Relaxed structures: AlB3N4

In AlB3N4, every B atom was replaced by P, Ga or In. Each began in the structure of AlB3N4, and the atoms and the lattice relaxed within its symmetry.

AlP3N4 (Imm2), unstable to distortion according to a learned potential, relaxed in PBE+D3(BJ) (VASP):
{"group": "Imm2", "cell": {"a": 3.615, "b": 10.553, "c": 4.212}, "sites": [["Al", "2a", 0, 0, 0.7527], ["N", "2a", 0, 0, 0.2804], ["N", "2b", 0, 0.5, 0.3528], ["N", "4d", 0, 0.2064, 0.6344], ["P", "2b", 0, 0.5, 0.739], ["P", "4d", 0, 0.3022, 0.9698]]}

AlGa3N4 (Imm2), unstable to distortion according to a learned potential, relaxed in PBE+D3(BJ) (VASP):
{"group": "Imm2", "cell": {"a": 3.208, "b": 11.229, "c": 5.524}, "sites": [["Al", "2a", 0, 0, 0.6686], ["Ga", "2b", 0, 0.5, 0.6608], ["Ga", "4d", 0, 0.2526, 0.0024], ["N", "2a", 0, 0, 0.3352], ["N", "2b", 0, 0.5, 0.326], ["N", "4d", 0, 0.2283, 0.669]]}
